Au8AgIn2 (C2/m)

This crystal was derived from Au8AgSn2 (C2/m) by replacing Sn by In.

The geometry is from PBEsol (VASP, 450 eV cutoff) under symmetry constraints. Values from the machine-learned potential PET-OMAD-S follow a separate relaxation.

Computing times, on virtual CPUs of a shared Intel Xeon server
Method | k-points | One run
PBEsol (VASP) | 7×5×7 | not given
r2SCAN (GPAW) | 7×5×7 | 10 min on 8 CPUs
OFR2 (VASP) | 7×5×7 | not given
PET-OMAD-S | n/a | under 1 s on 1 CPU
One run is the wall time to compute the 11-atom cell from scratch, at fixed geometry with those k-points, plus any analysis of its bands, orbitals and charges, which differs between methods.

The density of states is a broadened average over interpolated bands, and can be 20% or more from the value at the Fermi level itself.

Formation energy (eV/atom): PBEsol gives −0.091, PET-OMAD-S gives −0.083
Volume per atom (Å³): PBEsol gives 17.71, PET-OMAD-S gives 17.67
Bulk modulus (GPa): PET-OMAD-S gives 128
Density of states within 0.4 eV of E_F (states/eV per atom): PBEsol gives 0.30

It has no band gap in PBEsol.

At 0 K, PET-OMAD-S finds no imaginary vibration in a supercell of 44 atoms.

{"space_group": "C2/m (No. 12)", "abc_angstrom": [15.074, 4.086, 6.64], "angles": [90, 107.74, 90], "sites": [["Ag", "2a", 0, 0, 0], ["In", "4i", 0.2805, 0, 0.3457], ["Au", "4i", 0.0905, 0, 0.4495], ["Au", "4i", 0.8245, 0, 0.0858], ["Au", "4i", 0.6392, 0, 0.1916], ["Au", "4i", 0.4585, 0, 0.2686]]}